Relaxed structures: In3GaSe3S

Hydrostatic pressure was applied to In3GaSe3S. The atoms and the lattice relaxed at each pressure.

In3GaSe3S (P3m1), relaxed in r2SCAN+D3(BJ) (our DFT code):
{"group": "P3m1", "cell": {"a": 3.912, "c": 16.629}, "sites": [["Ga", "1a", 0, 0, 0.8308], ["In", "1a", 0, 0, 0.6736], ["In", "1c", "2/3", "1/3", 0.1702], ["In", "1c", "2/3", "1/3", 0.3378], ["S", "1a", 0, 0, 0.4064], ["Se", "1a", 0, 0, 0.0905], ["Se", "1c", "2/3", "1/3", 0.5942], ["Se", "1c", "2/3", "1/3", 0.8965]]}

In3GaSe3S (P3m1), relaxed in rVV10 (VASP):
{"group": "P3m1", "cell": {"a": 4.004, "c": 16.578}, "sites": [["Ga", "1a", 0, 0, 0.8323], ["In", "1a", 0, 0, 0.6715], ["In", "1c", "2/3", "1/3", 0.1688], ["In", "1c", "2/3", "1/3", 0.34], ["S", "1a", 0, 0, 0.4095], ["Se", "1a", 0, 0, 0.0873], ["Se", "1c", "2/3", "1/3", 0.5904], ["Se", "1c", "2/3", "1/3", 0.9002]]}

In3GaSe3S (P3m1), relaxed in LDA (CP2K):
{"group": "P3m1", "cell": {"a": 3.871, "c": 16.285}, "sites": [["Ga", "1a", 0, 0, 0.8312], ["In", "1a", 0, 0, 0.6725], ["In", "1c", "2/3", "1/3", 0.1699], ["In", "1c", "2/3", "1/3", 0.3388], ["S", "1a", 0, 0, 0.4098], ["Se", "1a", 0, 0, 0.0879], ["Se", "1c", "2/3", "1/3", 0.5908], ["Se", "1c", "2/3", "1/3", 0.8993]]}

In3GaSe3S (P3m1), at 1 GPa, relaxed in r2SCAN+D3(BJ) (our DFT code):
{"group": "P3m1", "cell": {"a": 3.885, "c": 16.312}, "sites": [["Ga", "1a", 0, 0, 0.8321], ["In", "1a", 0, 0, 0.6727], ["In", "1c", "2/3", "1/3", 0.169], ["In", "1c", "2/3", "1/3", 0.3389], ["S", "1a", 0, 0, 0.4093], ["Se", "1a", 0, 0, 0.0873], ["Se", "1c", "2/3", "1/3", 0.5914], ["Se", "1c", "2/3", "1/3", 0.8992]]}

In3GaSe3S (P3m1), at 1 GPa, relaxed in rVV10 (VASP):
{"group": "P3m1", "cell": {"a": 3.97, "c": 16.338}, "sites": [["Ga", "1a", 0, 0, 0.8331], ["In", "1a", 0, 0, 0.671], ["In", "1c", "2/3", "1/3", 0.1681], ["In", "1c", "2/3", "1/3", 0.3406], ["S", "1a", 0, 0, 0.4118], ["Se", "1a", 0, 0, 0.0848], ["Se", "1c", "2/3", "1/3", 0.5882], ["Se", "1c", "2/3", "1/3", 0.9024]]}

In3GaSe3S (P3m1), at 1 GPa, relaxed in LDA (CP2K):
{"group": "P3m1", "cell": {"a": 3.845, "c": 16.01}, "sites": [["Ga", "1a", 0, 0, 0.8326], ["In", "1a", 0, 0, 0.6719], ["In", "1c", "2/3", "1/3", 0.1686], ["In", "1c", "2/3", "1/3", 0.3395], ["S", "1a", 0, 0, 0.4122], ["Se", "1a", 0, 0, 0.0847], ["Se", "1c", "2/3", "1/3", 0.5883], ["Se", "1c", "2/3", "1/3", 0.9021]]}

In3GaSe3S (P3m1), at 2 GPa, relaxed in r2SCAN+D3(BJ) (our DFT code):
{"group": "P3m1", "cell": {"a": 3.861, "c": 16.105}, "sites": [["Ga", "1a", 0, 0, 0.8329], ["In", "1a", 0, 0, 0.6722], ["In", "1c", "2/3", "1/3", 0.1684], ["In", "1c", "2/3", "1/3", 0.3395], ["S", "1a", 0, 0, 0.4113], ["Se", "1a", 0, 0, 0.0852], ["Se", "1c", "2/3", "1/3", 0.5894], ["Se", "1c", "2/3", "1/3", 0.9011]]}

In3GaSe3S (P3m1), at 2 GPa, relaxed in rVV10 (VASP):
{"group": "P3m1", "cell": {"a": 3.94, "c": 16.163}, "sites": [["Ga", "1a", 0, 0, 0.8338], ["In", "1a", 0, 0, 0.6708], ["In", "1c", "2/3", "1/3", 0.1675], ["In", "1c", "2/3", "1/3", 0.3409], ["S", "1a", 0, 0, 0.4134], ["Se", "1a", 0, 0, 0.0829], ["Se", "1c", "2/3", "1/3", 0.5866], ["Se", "1c", "2/3", "1/3", 0.9041]]}

In3GaSe3S (P3m1), at 2 GPa, relaxed in LDA (CP2K):
{"group": "P3m1", "cell": {"a": 3.821, "c": 15.83}, "sites": [["Ga", "1a", 0, 0, 0.8333], ["In", "1a", 0, 0, 0.6716], ["In", "1c", "2/3", "1/3", 0.168], ["In", "1c", "2/3", "1/3", 0.34], ["S", "1a", 0, 0, 0.4141], ["Se", "1a", 0, 0, 0.0827], ["Se", "1c", "2/3", "1/3", 0.5865], ["Se", "1c", "2/3", "1/3", 0.9039]]}

In3GaSe3S (P3m1), at 4 GPa, relaxed in r2SCAN+D3(BJ) (our DFT code):
{"group": "P3m1", "cell": {"a": 3.815, "c": 15.827}, "sites": [["Ga", "1a", 0, 0, 0.8339], ["In", "1a", 0, 0, 0.6717], ["In", "1c", "2/3", "1/3", 0.1677], ["In", "1c", "2/3", "1/3", 0.3402], ["S", "1a", 0, 0, 0.414], ["Se", "1a", 0, 0, 0.0822], ["Se", "1c", "2/3", "1/3", 0.5866], ["Se", "1c", "2/3", "1/3", 0.9036]]}

In3GaSe3S (P3m1), at 4 GPa, relaxed in rVV10 (VASP):
{"group": "P3m1", "cell": {"a": 3.887, "c": 15.915}, "sites": [["Ga", "1a", 0, 0, 0.8344], ["In", "1a", 0, 0, 0.6707], ["In", "1c", "2/3", "1/3", 0.1671], ["In", "1c", "2/3", "1/3", 0.3413], ["S", "1a", 0, 0, 0.4159], ["Se", "1a", 0, 0, 0.0802], ["Se", "1c", "2/3", "1/3", 0.5841], ["Se", "1c", "2/3", "1/3", 0.9063]]}

In3GaSe3S (P3m1), at 4 GPa, relaxed in LDA (CP2K):
{"group": "P3m1", "cell": {"a": 3.777, "c": 15.585}, "sites": [["Ga", "1a", 0, 0, 0.8342], ["In", "1a", 0, 0, 0.6712], ["In", "1c", "2/3", "1/3", 0.1674], ["In", "1c", "2/3", "1/3", 0.3406], ["S", "1a", 0, 0, "5/12"], ["Se", "1a", 0, 0, 0.0798], ["Se", "1c", "2/3", "1/3", 0.5839], ["Se", "1c", "2/3", "1/3", 0.9063]]}
